Magnetic moments of Gd2FeGa8 (P4/mmm)

The starting structure is that of Tm2CoGa8 (P4/mmm), with Tm replaced by Gd, and Co replaced by Fe.

Method
VASP relaxed the atoms and the lattice in PBE+U, with PBE PAW potentials (Fe_pv, Ga_d, Gd), a 520 eV cutoff, Gaussian smearing of 0.1 eV, U = 6 eV on Gd f and 5×5×3 k-points along the computed cell's own vectors. The spins are collinear and spin–orbit coupling is left out, so no moment has an orbital part. An atom's moment is the part within a sphere round it, so the atoms' moments needn't add up to the cell's. In a test, a search of spin orders like the one below ended with antiparallel spins for three in four known antiferromagnets, and with parallel ones for seven in eight ferromagnets.

Computing times, on virtual CPUs of a shared Intel Xeon server
Method | k-points | Work | Runs | Total CPU time
PBE+U (VASP) | 5×5×3 | 1 cell of 22 atoms, relaxed | 9 | 19 h
A total includes any relaxation, mostly from another method's geometry, and further runs for band edges, spin states, other properties or references, whose cells and meshes can differ.

The PBE+U formation energy is against the pure elements, each relaxed by the same method, and has no fitted corrections. In a test on known compounds, such values lay typically 0.05 eV per atom from measured enthalpies, and over 0.18 in one case of ten. It doesn't show whether the crystal is stable against other compounds.

Structure
The crystal is tetragonal (P4/mmm). Its 22-atom cell in POSCAR format:
Gd2FeGa8
1.0
-4.2636 -4.2636 0
-4.2636 4.2636 0
0 0 -11.2751
Fe Ga Gd
2 16 4
Direct
0 0 0
0.5 0.5 0
0.75 0.75 0.5
0.75 0.25 0.5
0.5 0 0.3042
0.5 0 0.6958
0.75 0.75 0.1138
0.75 0.25 0.1138
0.75 0.75 0.8862
0.75 0.25 0.8862
0.25 0.25 0.5
0.25 0.75 0.5
0 0.5 0.3042
0 0.5 0.6958
0.25 0.25 0.1138
0.25 0.75 0.1138
0.25 0.25 0.8862
0.25 0.75 0.8862
0 0 0.3045
0 0 0.6955
0.5 0.5 0.3045
0.5 0.5 0.6955

Spin moments in μB, in the same order of atoms:
PBE+U: 0.00 0.00 0.00 0.00 0.00 0.00 0.00 0.00 0.00 0.00 0.00 0.00 0.00 0.00 0.00 0.00 0.00 0.00 6.92 −6.92 −6.92 6.92

Results
Property | Method and value
Net spin moment of the 22-atom cell | PBE+U gives 0.00 μB
Formation energy | PBE+U gives −0.419 eV/atom
Volume | PBE+U gives 18.63 Å³ per atom

In PBE+U the state given has antiparallel spins that cancel, and no gap or one of under 0.1 eV. Its spins started with sizes of 7 μB on Gd. The cell was doubled to hold this order. The crystal was first relaxed from a start with the spin of Gd opposed to those of the 3d metals, and two other patterns of signs were then tried at that geometry. The lower lay 4 meV per atom of Gd below the first state, so it was relaxed in its turn and is the one given. The first had antiparallel spins that don't cancel, with a net moment of 28.14 μB for this cell. So small a difference leaves the true order open. The relaxation kept the symmetry of the atoms and their starting spins. Any distortions of under 0.02 Å were then averaged out.